Crystal record: In4Hf3O12 (P1)

This crystal was modelled from In4Sn3O12 (P1) by replacing Sn by Hf.

Method
Structure relaxed by r2SCAN in the program VASP. Also run on that structure: the hybrid HSE06 (VASP). Relaxed separately: PBEsol (VASP).

Computing times, on virtual CPUs of a shared Intel Xeon server
Method | k-points | One run
r2SCAN (VASP) | 4×4×4 | 3.5 min on 6 CPUs
PBEsol (VASP) | 4×4×4 | 3.6 min on 4 CPUs
r2SCAN+rVV10 (VASP) | 4×4×4 | 11 min on 2 CPUs
MVS (VASP) | 4×4×4 | 7.7 min on 2 CPUs
HSE06 (VASP) | 2×2×2 | 9.5 min on 8 CPUs
DSH (VASP) | 2×2×2 | 8.1 min on 12 CPUs
One run is the wall time to compute the 19-atom cell from scratch, at fixed geometry with those k-points, plus any analysis of its bands, orbitals and charges, which differs between methods. One run of DSH (VASP) leaves out the run for its permittivity.

Optical values are for the mean permittivity over polarisations, from direct transitions, broadened by 0.1 eV or more, and lack excitons, local fields and phonons. They have a k-mesh of their own (6×6×6), which can leave them a few per cent off. For HSE06 they come from the transitions of r2SCAN, all moved by the difference between the direct gaps, which can jump by a few tenths of an eV where that gap changes its k-point or its bands. The onset of absorption is not the band gap. In tests on known crystals, it was typically 23% too low in PBEsol and 8% too low in r2SCAN, but 9% too high with the hybrid HSE06.

Structure
Triclinic, P1 (No. 1), with a = 6.198 Å, b = 6.256 Å, c = 6.263 Å, α = 99.8°, β = 99.1°, γ = 99.2°
O (0.426, 0.917, 0.092), (0.741, 0.781, 0.706), (0.247, 0.702, 0.449), (0.989, 0.664, 0.069), (0.625, 0.551, 0.255), (0.368, 0.509, 0.825), (0.894, 0.426, 0.533), (0.247, 0.278, 0.196), (0.732, 0.198, 0.971), (0.501, 0.178, 0.553), (0.873, 0.021, 0.319), (0.130, 0.009, 0.712)
In (0.996, 0.003, 0.000), (0.455, 0.914, 0.744), (0.711, 0.468, 0.815), (0.179, 0.284, 0.536)
Hf (0.924, 0.744, 0.442), (0.313, 0.606, 0.138), (0.615, 0.217, 0.273)

Properties
Property | r2SCAN | HSE06 | PBEsol
Band gap (eV) | 3.24 | 4.23 | 2.57
Formation energy (eV/atom) | −2.800 | n/a | −2.577
Volume per atom (Å³) | 12.21 | n/a | 12.15
Onset of strong absorption (10 per μm), in eV | 4.58 | 5.37 | 3.94

In r2SCAN the gap is nearly direct; the valence edge is mainly O p; the conduction edge is mainly In s and O s.

Stability
At 0 K, the machine-learned potential MACE-MPA-0 finds no imaginary vibration at the zone centre.